Relaxed structures: NaBS2

Biaxial strain was applied to NaBS2 in the (001) plane. Positive strain is tensile. Indices refer to the conventional cell of the ordered crystal (P21/c). The atoms and the rest of the lattice relaxed, so that the only stress is the imposed one.

NaBS2 (P21/c), +0.75% biaxial strain in the (001) plane, relaxed in PBEsol (GPAW):
{"group": "P2_1/c", "cell": {"a": 7.286, "b": 5.499, "c": 10.747, "beta": 111.36}, "sites": [["B", "4e", 0.121, 0.1636, 0.7807], ["Na", "4e", 0.4808, 0.2386, 0.1207], ["S", "4e", 0.1124, 0.6738, 0.28], ["S", "4e", 0.3701, 0.2321, 0.3438]]}

NaBS2 (P21/c), +1.5% biaxial strain in the (001) plane, relaxed in PBEsol (GPAW):
{"group": "P2_1/c", "cell": {"a": 7.335, "b": 5.54, "c": 10.731, "beta": 112.43}, "sites": [["B", "4e", 0.1205, 0.1632, 0.7795], ["Na", "4e", 0.4823, 0.2411, 0.1206], ["S", "4e", 0.1119, 0.6725, 0.2769], ["S", "4e", 0.3698, 0.2338, 0.3415]]}

NaBS2 (P21/c), +2.25% biaxial strain in the (001) plane, relaxed in PBEsol (GPAW):
{"group": "P2_1/c", "cell": {"a": 7.392, "b": 5.581, "c": 10.693, "beta": 113.23}, "sites": [["B", "4e", 0.1196, 0.1647, 0.7786], ["Na", "4e", 0.4853, 0.2423, 0.1211], ["S", "4e", 0.1108, 0.6693, 0.2751], ["S", "4e", 0.3685, 0.2337, 0.3395]]}

NaBS2 (P21/c), +2.25% biaxial strain in the (001) plane, other dimensions held, relaxed in PBEsol (GPAW):
{"group": "P2_1/c", "cell": {"a": 7.395, "b": 5.581, "c": 10.82, "beta": 111.12}, "sites": [["B", "4e", 0.119, 0.1669, 0.7801], ["Na", "4e", 0.4904, 0.2412, 0.1228], ["S", "4e", 0.1088, 0.6674, 0.278], ["S", "4e", 0.3652, 0.2336, 0.3422]]}
